Relaxed structures: Cs2NbF4

In Cs2NbF4, every Cs atom was replaced by K or Rb. Each began in the structure of Cs2NbF4, and the atoms and the lattice relaxed within its symmetry.

Cs2NbF4 (I4/mmm), relaxed in PBEsol (our DFT code):
{"group": "I4/mmm", "cell": {"a": 4.302, "c": 14.685}, "sites": [["Cs", "4e", 0, 0, 0.3534], ["F", "4c", 0, 0.5, 0], ["F", "4e", 0, 0, 0.1487], ["Nb", "2a", 0, 0, 0]]}

Cs2NbF4 (I4/mmm), relaxed in LDA (Quantum ESPRESSO):
{"group": "I4/mmm", "cell": {"a": 4.224, "c": 14.32}, "sites": [["Cs", "4e", 0, 0, 0.352], ["F", "4c", 0, 0.5, 0], ["F", "4e", 0, 0, 0.1508], ["Nb", "2a", 0, 0, 0]]}

Cs2NbF4 (I4/mmm), relaxed in r2SCAN-L (VASP):
{"group": "I4/mmm", "cell": {"a": 4.351, "c": 14.778}, "sites": [["Cs", "4e", 0, 0, 0.3522], ["F", "4c", 0, 0.5, 0], ["F", "4e", 0, 0, 0.1496], ["Nb", "2a", 0, 0, 0]]}

Cs2NbF4 (I4/mmm), relaxed in HSE06 (our DFT code):
{"group": "I4/mmm", "cell": {"a": 4.535, "c": 14.433}, "sites": [["Cs", "4e", 0, 0, 0.3598], ["F", "4c", 0, 0.5, 0], ["F", "4e", 0, 0, 0.1449], ["Nb", "2a", 0, 0, 0]]}

K2NbF4 (I4/mmm), unstable to distortion according to a learned potential, relaxed in LDA (Quantum ESPRESSO):
{"group": "I4/mmm", "cell": {"a": 4.143, "c": 13.058}, "sites": [["F", "4c", 0, 0.5, 0], ["F", "4e", 0, 0, 0.1637], ["K", "4e", 0, 0, 0.3538], ["Nb", "2a", 0, 0, 0]]}

K2NbF4 (I4/mmm), unstable to distortion according to a learned potential, relaxed in r2SCAN (our DFT code):
{"group": "I4/mmm", "cell": {"a": 4.251, "c": 13.381}, "sites": [["F", "4c", 0, 0.5, 0], ["F", "4e", 0, 0, 0.1633], ["K", "4e", 0, 0, 0.3551], ["Nb", "2a", 0, 0, 0]]}

K2NbF4 (I4/mmm), unstable to distortion according to a learned potential, relaxed in r2SCAN-L (VASP):
{"group": "I4/mmm", "cell": {"a": 4.253, "c": 13.374}, "sites": [["F", "4c", 0, 0.5, 0], ["F", "4e", 0, 0, 0.1642], ["K", "4e", 0, 0, 0.3548], ["Nb", "2a", 0, 0, 0]]}

K2NbF4 (I4/mmm), unstable to distortion according to a learned potential, relaxed in HSE06 (our DFT code) (doubtful: it relaxed to a cell whose proportions differ from the given one's by over 8%):
{"group": "I4/mmm", "cell": {"a": 4.454, "c": 12.975}, "sites": [["F", "4c", 0, 0.5, 0], ["F", "4e", 0, 0, 0.159], ["K", "4e", 0, 0, 0.3616], ["Nb", "2a", 0, 0, 0]]}

Rb2NbF4 (I4/mmm), relaxed in LDA (Quantum ESPRESSO):
{"group": "I4/mmm", "cell": {"a": 4.174, "c": 13.667}, "sites": [["F", "4c", 0, 0.5, 0], ["F", "4e", 0, 0, 0.1576], ["Nb", "2a", 0, 0, 0], ["Rb", "4e", 0, 0, 0.3531]]}

Rb2NbF4 (I4/mmm), relaxed in r2SCAN (our DFT code):
{"group": "I4/mmm", "cell": {"a": 4.282, "c": 14.027}, "sites": [["F", "4c", 0, 0.5, 0], ["F", "4e", 0, 0, 0.1571], ["Nb", "2a", 0, 0, 0], ["Rb", "4e", 0, 0, 0.3543]]}

Rb2NbF4 (I4/mmm), relaxed in r2SCAN-L (VASP):
{"group": "I4/mmm", "cell": {"a": 4.285, "c": 13.977}, "sites": [["F", "4c", 0, 0.5, 0], ["F", "4e", 0, 0, 0.1584], ["Nb", "2a", 0, 0, 0], ["Rb", "4e", 0, 0, 0.3543]]}

Rb2NbF4 (I4/mmm), relaxed in HSE06 (our DFT code) (doubtful: it relaxed to a cell whose proportions differ from the given one's by over 8%):
{"group": "I4/mmm", "cell": {"a": 4.487, "c": 13.673}, "sites": [["F", "4c", 0, 0.5, 0], ["F", "4e", 0, 0, 0.1515], ["Nb", "2a", 0, 0, 0], ["Rb", "4e", 0, 0, 0.3605]]}

Rb2NbF4 (I4/mmm), held on the lattice of Cs2NbF4, relaxed in PBEsol (our DFT code):
{"group": "I4/mmm", "cell": {"a": 4.301, "c": 14.693}, "sites": [["F", "4c", 0, 0.5, 0], ["F", "4e", 0, 0, 0.1477], ["Nb", "2a", 0, 0, 0], ["Rb", "4e", 0, 0, 0.356]]}

Rb2NbF4 (I4/mmm), held on the lattice of Cs2NbF4, relaxed in LDA (Quantum ESPRESSO):
{"group": "I4/mmm", "cell": {"a": 4.224, "c": 14.32}, "sites": [["F", "4c", 0, 0.5, 0], ["F", "4e", 0, 0, 0.1508], ["Nb", "2a", 0, 0, 0], ["Rb", "4e", 0, 0, 0.3538]]}

Rb2NbF4 (I4/mmm), held on the lattice of Cs2NbF4, relaxed in r2SCAN (our DFT code):
{"group": "I4/mmm", "cell": {"a": 4.35, "c": 14.812}, "sites": [["F", "4c", 0, 0.5, 0], ["F", "4e", 0, 0, 0.1482], ["Nb", "2a", 0, 0, 0], ["Rb", "4e", 0, 0, 0.3573]]}

Rb2NbF4 (I4/mmm), held on the lattice of Cs2NbF4, relaxed in r2SCAN-L (VASP):
{"group": "I4/mmm", "cell": {"a": 4.352, "c": 14.771}, "sites": [["F", "4c", 0, 0.5, 0], ["F", "4e", 0, 0, 0.1501], ["Nb", "2a", 0, 0, 0], ["Rb", "4e", 0, 0, 0.3563]]}

Rb2NbF4 (I4/mmm), held on the lattice of Cs2NbF4, relaxed in HSE06 (our DFT code):
{"group": "I4/mmm", "cell": {"a": 4.532, "c": 14.46}, "sites": [["F", "4c", 0, 0.5, 0], ["F", "4e", 0, 0, 0.1406], ["Nb", "2a", 0, 0, 0], ["Rb", "4e", 0, 0, 0.3631]]}
